Crystal record: CuAuTe2 (P3m1)

The starting structure is a calculated one from the Alexandria database (agm003615420).

Our DFT code relaxed the cell in r2SCAN, with our DFT code's soft PAW datasets, plane waves to 500 eV, Gaussian smearing of 0.1 eV. A copy was also relaxed with the hybrid HSE06 (our DFT code).

Computing times, on virtual CPUs of a shared AMD EPYC server
Method | k-points | One run
r2SCAN (our DFT code) | 11×11×6 | 71 s on 1 CPU
revTPSS (VASP) | 11×11×6 | not given
OFR2 (VASP) | 11×11×6 | not given
HSE06 (our DFT code) | 9×9×5 | 58 s on 6 CPUs
HSEsol+SOC (our DFT code) | 9×9×5 | 2 min on 16 CPUs
One run is the wall time to compute the 4-atom cell from scratch, at fixed geometry with those k-points, plus any analysis of its bands, orbitals and charges, which differs between methods.

The plasma energy is the unscreened one, from the bands' slopes on the Fermi surface, which was sampled on a fine grid of its own, and not on the k-mesh. It is not the plasmon's energy, which is shifted by transitions between bands. Among metals that have been measured, Drude fits to optical data mostly come within 10% of such values for simple and noble metals. They are up to about 40% lower for transition metals and their compounds, and lower still for strongly correlated ones. The mean over directions is a root mean square. Spin-orbit coupling can matter with Au: in tests on metals with 5d elements, it lowered the plasma energy by 5% typically and 17% at most. The resistivity is only the part that phonons cause in a perfect, ordered crystal, by the Boltzmann equation with harmonic phonons and no thermal expansion. In tests, half of 74 compounds measured 1.1 to 2 times r2SCAN's value, or 1.2 to 2.1 times PBEsol's, in part from their defects. A quarter measured more, carbides often several times as much, and a few about a third less than was computed. Spin-orbit coupling is left out, and can matter with Au: in tests with Ta, W, Re, Ir and Pt, leaving it out put the resistivity 4 to 36% low. The mean over directions is the inverse of the mean conductivity, and is near a polycrystal's value. HSE06 tends to make a metal's bands too wide and its moments too large, so a GGA is often nearer to measurement.

The crystal is trigonal (P3m1). Its primitive cell in fractional coordinates:
a, b, c = 4.145, 4.145, 7.291 Å; α, β, γ = 90°, 90°, 120°
Cu 0 0 0.9977
Te 0 0 0.6514
Te 0.3333 0.6667 0.1169
Au 0.3333 0.6667 0.4815

Formation energy (eV/atom): r2SCAN gives −0.003, HSE06 gives 0.019
Volume per atom (Å³): r2SCAN gives 27.13, HSE06 gives 27.16
Resistivity from phonons at 300 K (mean over directions), in μΩ cm: r2SCAN gives 39.9
Drude plasma energy (mean over directions), in eV: r2SCAN gives 4.69

It has no band gap in r2SCAN. It has none in HSE06 or HSEsol+SOC either. RevTPSS in the program VASP disagrees on the formation energy, giving 0.156 eV/atom.

At 0 K, r2SCAN finds no imaginary vibration in a supercell of 128 atoms, though the machine-learned potential SevenNet-l3i5 finds almost no stiffness against one strain.